Magnetic moments of SrGd2Ag8Ga3 (C2/m)

The starting structure is that of Sr3Au8Sn3 (C2/m), with the Sr on one of its sites replaced by Gd, Au replaced by Ag, and Sn replaced by Ga.

VASP relaxed the atoms and the lattice in PBE+U, with PBE PAW potentials (Ga_d, Sr_sv, Ag, Gd), a 520 eV cutoff, Gaussian smearing of 0.1 eV, U = 6 eV on Gd f and 6×6×6 k-points along the computed cell's own vectors. The spins are collinear and spin–orbit coupling is left out, so no moment has an orbital part. An atom's moment is the part within a sphere round it, so the atoms' moments needn't add up to the cell's. In a test, a search of spin orders like the one below ended with antiparallel spins for three in four known antiferromagnets, and with parallel ones for seven in eight ferromagnets.

Computing times, on virtual CPUs of a shared Intel Xeon server
Method | k-points | Work | Runs | Total CPU time
PBE+U (VASP) | 6×6×6 | 1 cell of 14 atoms, relaxed | 7 | 32 h
A total includes any relaxation, mostly from another method's geometry, and further runs for band edges, spin states, other properties or references, whose cells and meshes can differ.

The PBE+U formation energy is against the pure elements, each relaxed by the same method, and has no fitted corrections. In a test on known compounds, such values lay typically 0.05 eV per atom from measured enthalpies, and over 0.18 in one case of ten. It doesn't show whether the crystal is stable against other compounds.

The crystal is monoclinic, C2/m (No. 12), with a = 16.424 Å, b = 4.651 Å, c = 9.204 Å, β = 122.1°. These and the sites are of the conventional cell, and the computed one has 14 atoms.

Element | Site | Position | Spin moment in PBE+U (μB)
Ga | 2c | 0, 0, 1/2 | 0.00
Ga | 4i | 0.6686, 0, 0.3138 | 0.01
Sr | 2a | 0, 0, 0 | 0.01
Ag | 4i | 0.1282, 0, 0.8307 | 0.01
Ag | 4i | 0.1392, 0, 0.4238 | 0.00
Ag | 4i | 0.5031, 0, 0.3218 | 0.00
Ag | 4i | 0.6693, 0, 0.0277 | 0.01
Gd | 4i | 0.2975, 0, 0.2991 | 6.95

Net spin moment of the 14-atom cell: PBE+U gives 14.81 μB
Formation energy: PBE+U gives −0.298 eV/atom
Volume: PBE+U gives 21.26 Å³ per atom

In PBE+U the state given has parallel spins, and no gap or one of under 0.1 eV. Its spins started with sizes of 7 μB on Gd. The crystal was first relaxed from a start with parallel spins, and two other patterns of signs were then tried at that geometry. The first state is the one given. The nearest other had antiparallel spins that cancel, and lay 4 meV per atom of Gd above it. So small a difference leaves the true order open. The relaxation kept the symmetry of the atoms and their starting spins. Any distortions of under 0.02 Å were then averaged out.